LiBeAs (P63mc)

The starting structure is a calculated one from the Alexandria database (agm002157328).

Method
VASP relaxed the cell in r2SCAN, with PBE PAW potentials (Li_sv, Be, As), a 520 eV cutoff, Gaussian smearing of 0.1 eV. That geometry also served for the hybrid HSE06 (VASP).

Computing times, on virtual CPUs of a shared AMD EPYC server
Method | k-points | One run
r2SCAN (VASP) | 11×11×6 | not given
r2SCAN (GPAW) | 11×11×6 | 2.8 min on 2 CPUs
r2SCAN+D3(BJ) (GPAW) | 11×11×6 | 3.2 min on 2 CPUs
TASK (VASP) | 11×11×6 | not given
HSE06 (VASP) | 6×6×3 | not given
HSE12 (VASP) | 6×6×3 | not given
One run is the wall time to compute the 6-atom cell from scratch, at fixed geometry with those k-points, plus any analysis of its bands, orbitals and charges, which differs between methods.

For the thermal conductivity, force constants were fitted to randomly displaced supercells, with k-meshes of their own, for the phonons' Boltzmann equation with three-phonon, four-phonon and isotope scattering. The crystal is perfect, ordered and at its 0 K volume, and conduction and scattering by electrons are left out. With r2SCAN or PBEsol, half of about 90 measured crystals came within a fifth and nine in ten within a factor of 2, not counting the softest and most anharmonic, for which no value is given. Where no program gave Born charges under r2SCAN, PBEsol's were used, which in eleven tests changed a value by up to 4%.

Structure
data_LiBeAs
_symmetry_space_group_name_H-M 'P63mc'
_symmetry_Int_Tables_number 186
_cell_length_a 3.856
_cell_length_b 3.856
_cell_length_c 6.234
_cell_angle_alpha 90
_cell_angle_beta 90
_cell_angle_gamma 120
loop_
_atom_site_label
_atom_site_fract_x
_atom_site_fract_y
_atom_site_fract_z
Li1 0 0 0.4991
Be1 0.3333 0.6667 0.1783
As1 0.6667 0.3333 0.288

Stability
At 0 K, PBEsol in the program VASP finds no imaginary vibration at the zone centre.

Properties
Property | r2SCAN | HSE06
Band gap (eV) | 1.76 | 1.97
Formation energy (eV/atom) | −0.573 | n/a
Volume per atom (Å³) | 13.38 | n/a
Mean lattice thermal conductivity at 300 K (W/(m K)) | 9.13 | n/a

In r2SCAN the gap is indirect; the valence edge is mainly As p. PBEsol in the program VASP disagrees on the mean lattice thermal conductivity at 300 K, giving 12.09 W/(m K).

Experiment
A sample of this composition has been made, with a cell that fits P4/nmm (Tiburtius and Schuster, 1977).